Relaxed structures: MgZnS2

In MgZnS2, one Mg atom in 8 was replaced by Cu, Ga or In. All runs used one cell of 32 atoms, in which the atoms and the lattice relaxed.

MgZnS2 (P-4m2), relaxed in r2SCAN+D3(BJ)-ATM:
{"group": "P-4m2", "cell": {"a": 3.885, "c": 5.525}, "sites": [["Mg", "1a", 0, 0, 0], ["S", "2g", 0, 0.5, 0.7375], ["Zn", "1c", 0.5, 0.5, 0.5]]}

Cu substituting for Mg in MgZnS2 (P-4m2), 1 in 8, spin-polarized, relaxed in r2SCAN:
{"group": "I-42m", "cell": {"a": 10.949, "c": 11.099}, "sites": [["Cu", "2a", 0, 0, 0], ["Mg", "2b", 0, 0, 0.5], ["Mg", "4c", 0, 0.5, 0], ["Mg", "8i", 0.2453, 0.2453, 0.0003], ["S", "8i", 0.1173, 0.1173, 0.8717], ["S", "8i", 0.1271, 0.1271, 0.371], ["S", "16j", 0.1252, 0.3747, 0.6323], ["Zn", "16j", 0.0003, 0.2477, 0.2496]]}

Cu substituting for Mg in MgZnS2 (P-4m2), 1 in 8, spin-polarized, relaxed in PBEsol:
{"group": "I-42m", "cell": {"a": 10.895, "c": 11.052}, "sites": [["Cu", "2a", 0, 0, 0], ["Mg", "2b", 0, 0, 0.5], ["Mg", "4c", 0, 0.5, 0], ["Mg", "8i", 0.2452, 0.2452, 0.0001], ["S", "8i", 0.1164, 0.1164, 0.8722], ["S", "8i", 0.1271, 0.1271, 0.3698], ["S", "16j", 0.1252, 0.3745, 0.6334], ["Zn", "16j", 0.0001, 0.2473, 0.751]]}

Cu substituting for Mg in MgZnS2 (P-4m2), 1 in 8, spin-polarized, relaxed in r2SCAN+D3(BJ)-ATM:
{"group": "I-42m", "cell": {"a": 10.904, "c": 11.06}, "sites": [["Cu", "2a", 0, 0, 0], ["Mg", "2b", 0, 0, 0.5], ["Mg", "4c", 0, 0.5, 0], ["Mg", "8i", 0.2452, 0.2452, 0.0003], ["S", "8i", 0.1173, 0.1173, 0.8717], ["S", "8i", 0.1272, 0.1272, 0.3711], ["S", "16j", 0.1253, 0.3747, 0.1322], ["Zn", "16j", 0.0002, 0.2477, 0.2497]]}

Ga substituting for Mg in MgZnS2 (P-4m2), 1 in 8, spin-polarized, relaxed in r2SCAN:
{"group": "I-42m", "cell": {"a": 11.04, "c": 11.145}, "sites": [["Ga", "2a", 0, 0, 0], ["Mg", "2b", 0, 0, 0.5], ["Mg", "4c", 0, 0.5, 0], ["Mg", "8i", 0.2497, 0.2497, 0.0004], ["S", "8i", 0.1252, 0.1252, 0.3694], ["S", "8i", 0.1269, 0.1269, 0.8648], ["S", "16j", 0.1241, 0.3745, 0.1308], ["Zn", "16j", 0.0004, 0.2509, 0.2517]]}

Ga substituting for Mg in MgZnS2 (P-4m2), 1 in 8, spin-polarized, relaxed in PBEsol:
{"group": "I-42m", "cell": {"a": 10.985, "c": 11.114}, "sites": [["Ga", "2a", 0, 0, 0], ["Mg", "2b", 0, 0, 0.5], ["Mg", "4c", 0, 0.5, 0], ["Mg", "8i", 0.2494, 0.2494, 0.0003], ["S", "8i", 0.1253, 0.1253, 0.3685], ["S", "8i", 0.1255, 0.1255, 0.865], ["S", "16j", 0.1243, 0.3745, 0.1319], ["Zn", "16j", 0.0005, 0.2508, 0.2516]]}

Ga substituting for Mg in MgZnS2 (P-4m2), 1 in 8, spin-polarized, relaxed in r2SCAN+D3(BJ)-ATM:
{"group": "I-42m", "cell": {"a": 10.996, "c": 11.101}, "sites": [["Ga", "2a", 0, 0, 0], ["Mg", "2b", 0, 0, 0.5], ["Mg", "4c", 0, 0.5, 0], ["Mg", "8i", 0.2497, 0.2497, 0.0004], ["S", "8i", 0.1252, 0.1252, 0.3694], ["S", "8i", 0.1267, 0.1267, 0.865], ["S", "16j", 0.1241, 0.3745, 0.1308], ["Zn", "16j", 0.0005, 0.251, 0.2517]]}

In substituting for Mg in MgZnS2 (P-4m2), 1 in 8, spin-polarized, relaxed in r2SCAN:
{"group": "I-42m", "cell": {"a": 11.085, "c": 11.206}, "sites": [["In", "2a", 0, 0, 0], ["Mg", "2b", 0, 0, 0.5], ["Mg", "4c", 0, 0.5, 0], ["Mg", "8i", 0.2485, 0.2485, 0.5005], ["S", "8i", 0.1243, 0.1243, 0.3691], ["S", "8i", 0.134, 0.134, 0.8576], ["S", "16j", 0.1228, 0.3739, 0.1299], ["Zn", "16j", 0.0003, 0.2529, 0.2538]]}

In substituting for Mg in MgZnS2 (P-4m2), 1 in 8, spin-polarized, relaxed in PBEsol:
{"group": "I-42m", "cell": {"a": 11.024, "c": 11.181}, "sites": [["In", "2a", 0, 0, 0], ["Mg", "2b", 0, 0, 0.5], ["Mg", "4c", 0, 0.5, 0], ["Mg", "8i", 0.249, 0.249, 0.5007], ["S", "8i", 0.1246, 0.1246, 0.3684], ["S", "8i", 0.1329, 0.1329, 0.8574], ["S", "16j", 0.1228, 0.374, 0.131], ["Zn", "16j", 0.0006, 0.2528, 0.2539]]}

In substituting for Mg in MgZnS2 (P-4m2), 1 in 8, spin-polarized, relaxed in r2SCAN+D3(BJ)-ATM:
{"group": "I-42m", "cell": {"a": 11.039, "c": 11.165}, "sites": [["In", "2a", 0, 0, 0], ["Mg", "2b", 0, 0, 0.5], ["Mg", "4c", 0, 0.5, 0], ["Mg", "8i", 0.2485, 0.2485, 0.5006], ["S", "8i", 0.1243, 0.1243, 0.3691], ["S", "8i", 0.134, 0.134, 0.8576], ["S", "16j", 0.1228, 0.3739, 0.1298], ["Zn", "16j", 0.0004, 0.2529, 0.2539]]}
